Crystal record: Zr5Ir4Co (P4/mmm)

This crystal was modelled from Ti5Rh4Co (P4/mmm) by replacing Ti by Zr, then replacing Rh by Ir.

PBEsol: plane-wave DFT (VASP), gave the structure
r2SCAN+SOC: meta-GGA DFT (VASP), at the PBEsol geometry
SevenNet-l3i5: machine-learned potential, relaxed for itself

Computing times, on virtual CPUs of a shared Intel Xeon server
Method | k-points | One run
PBEsol (VASP) | 9×9×2 | not given
r2SCAN (GPAW) | 9×9×2 | 7 min on 8 CPUs
r2SCAN+SOC (VASP) | 9×9×2 | not given
TASK (VASP) | 9×9×2 | not given
SevenNet-l3i5 | n/a | under 1 s on 1 CPU
PBEsol+DMFT (w2dynamics) | 12×12×2 | not given
One run is the wall time to compute the 10-atom cell from scratch, at fixed geometry with those k-points, plus any analysis of its bands, orbitals and charges, which differs between methods. DMFT's k-points and times are for primitive cells, which can have fewer atoms, and one run covers its bands and all the iterations of its loop.

A machine-learned potential finds that this structure, once disturbed, distorts and gains at least 12 meV per atom. The density of states is a broadened average over interpolated bands, and can be 20% or more from the value at the Fermi level itself. The spins were started parallel, and another order may lie lower.

data_Zr5Ir4Co
_symmetry_space_group_name_H-M 'P4/mmm'
_symmetry_Int_Tables_number 123
_cell_length_a 3.11
_cell_length_b 3.11
_cell_length_c 17.517
_cell_angle_alpha 90
_cell_angle_beta 90
_cell_angle_gamma 90
loop_
_atom_site_label
_atom_site_fract_x
_atom_site_fract_y
_atom_site_fract_z
Zr1 0 0 0
Zr2 0 0 0.2051
Zr3 0 0 0.4083
Co1 0.5 0.5 0.5
Ir1 0.5 0.5 0.1025
Ir2 0.5 0.5 0.3078

Property | PBEsol | r2SCAN+SOC | SevenNet-l3i5
Formation energy (eV/atom) | −0.699 | n/a | −0.702
Spin moment per atom (μB) | 0.05 | 0.11 | n/a
Volume per atom (Å³) | 16.95 | n/a | 17.71
Bulk modulus (GPa) | n/a | n/a | 181
Density of states at E_F (states/eV per atom) | 0.86 | 0.72 | n/a

It has no band gap in PBEsol, and the states at the Fermi level are mainly Zr d and Ir d. Dynamical mean-field theory (PBEsol+DMFT in w2dynamics; U = 7.3 eV and J = 0.88 eV on Co d) describes the paramagnet at 600 K. Such results depend on U and J. The paramagnet is a Fermi liquid. It has a mass enhancement of 1.2 and no large unscreened d moment.

At 0 K, SevenNet-l3i5 finds it unstable, with imaginary vibration in a supercell of 40 atoms (down to 75i cm⁻¹).